Monoclinic In3GaN3Sb from first principles

In3GaN3Sb was built from In4N3As (Cm; itself made from InN by substitution) by replacing 25% of the In by Ga in an ordered pattern, then replacing As by Sb.

VASP relaxed the cell in PBEsol, with PBE PAW potentials (N, Ga_d, In_d, Sb), a 520 eV cutoff, Gaussian smearing of 0.1 eV. A copy was also relaxed with the machine-learned potential PET-OMat-S and TPSS (VASP).

Computing times, on virtual CPUs of a shared server
Method | k-points | One run
PBEsol (VASP) | 11×7×11 | 3.4 min on 8 CPUs
TPSS (VASP) | 11×7×11 | 6.6 min on 16 CPUs
PET-OMat-S | n/a | under 1 s on 1 CPU
One run is the wall time to compute the 8-atom cell from scratch, at fixed geometry with those k-points, plus any analysis of its bands, orbitals and charges, which differs between methods.

The density of states is a broadened average over interpolated bands, and can be 20% or more from the value at the Fermi level itself.

data_In3GaN3Sb
_symmetry_space_group_name_H-M 'Cm'
_symmetry_Int_Tables_number 8
_cell_length_a 13.99
_cell_length_b 3.461
_cell_length_c 7.239
_cell_angle_alpha 90
_cell_angle_beta 114.63
_cell_angle_gamma 90
loop_
_atom_site_label
_atom_site_fract_x
_atom_site_fract_y
_atom_site_fract_z
N1 0.2994 0 0.9348
N2 0.5578 0 0.8907
N3 0.8305 0 0.5992
Sb1 0.0766 0 0.4067
Ga1 0.2843 0 0.6402
In1 0.4706 0 0.0765
In2 0.7268 0 0.9999
In3 0.9939 0 0.6919

Property | PBEsol | PET-OMat-S | TPSS
Formation energy (eV/atom) | 0.176 | 0.199 | n/a
Volume per atom (Å³) | 19.91 | 20.62 | 21.19
Bulk modulus (GPa) | n/a | 56 | n/a
Density of states at E_F (states/eV per atom) | 0.21 | n/a | 0.19

It has no band gap in PBEsol. With 15×9×15 k-points in place of 11×7×11, PBEsol gives a density of states at E_F of 0.27 states/eV per atom. The tight-binding model GFN1-xTB has no result, as it relaxes the crystal to another structure.

At 0 K, PET-OMat-S finds no imaginary vibration in a supercell of 16 atoms. In PBEsol it is unstable against its elements.